Cubic Cr2Rh from first principles

The starting structure is a calculated one from the Open Quantum Materials Database.

Method
Our DFT code relaxed the cell in PBEsol, with our DFT code's soft PAW datasets, plane waves to 420 eV, Gaussian smearing of 0.1 eV. A copy was also relaxed with the hybrid HSE06 (our DFT code), the machine-learned potential SevenNet-l3i5 and r2SCAN (VASP).

Computing times, on virtual CPUs of a shared AMD EPYC server
Method | k-points | One run
PBEsol (our DFT code) | 9×9×9 | 19 s on 1 CPU
v2-sregTM (VASP) | 9×9×9 | not given
r2SCAN (VASP) | 9×9×9 | not given
HISS (our DFT code) | 7×7×7 | 42 s on 4 CPUs
HSE06 (our DFT code) | 7×7×7 | 33 s on 4 CPUs
SevenNet-l3i5 | n/a | under 1 s on 1 CPU
One run is the wall time to compute the 6-atom cell from scratch, at fixed geometry with those k-points, plus any analysis of its bands, orbitals and charges, which differs between methods.

The properties listed below are for a state with no moment on Cr. HSE06 tends to make a metal's bands too wide and its moments too large, so a GGA is often nearer to measurement. The density of states is a broadened average over interpolated bands, and can be 20% or more from the value at the Fermi level itself.

Structure
The crystal is cubic (Fd-3m). Its primitive cell in fractional coordinates:
a, b, c = 4.664, 4.664, 4.664 Å; α, β, γ = 60°, 60°, 60°
Cr 0.625 0.625 0.625
Cr 0.125 0.625 0.625
Cr 0.625 0.625 0.125
Cr 0.625 0.125 0.625
Rh 0 0 0
Rh 0.25 0.25 0.25

Properties
Property | PBEsol | HSE06 | SevenNet-l3i5 | r2SCAN
Formation energy (eV/atom) | −0.029 | 0.623 | −0.166 | 0.147
Volume per atom (Å³) | 11.96 | 11.92 | 12.83 | 12.07
Bulk modulus (GPa) | 277 | 286 | 236 | 277
Density of states at E_F (states/eV per atom) | 0.80 | 0.42 | n/a | 0.70
Shear modulus (GPa) | 124 | 142 | 82 | 125
Debye temperature from elasticity (K) | 523 | 559 | 432 | 526
Highest phonon at Γ (cm⁻¹) | 293 | 293 | 424 | 289

It has no band gap in PBEsol, and the states at the Fermi level are mainly Cr d and Rh d. It has none in HISS or HSE06 either.

Stability
At 0 K, PBEsol finds no imaginary vibration at the zone centre, though the hybrid HISS in our DFT code finds it unstable, with imaginary vibration at the zone centre (down to 356i cm⁻¹).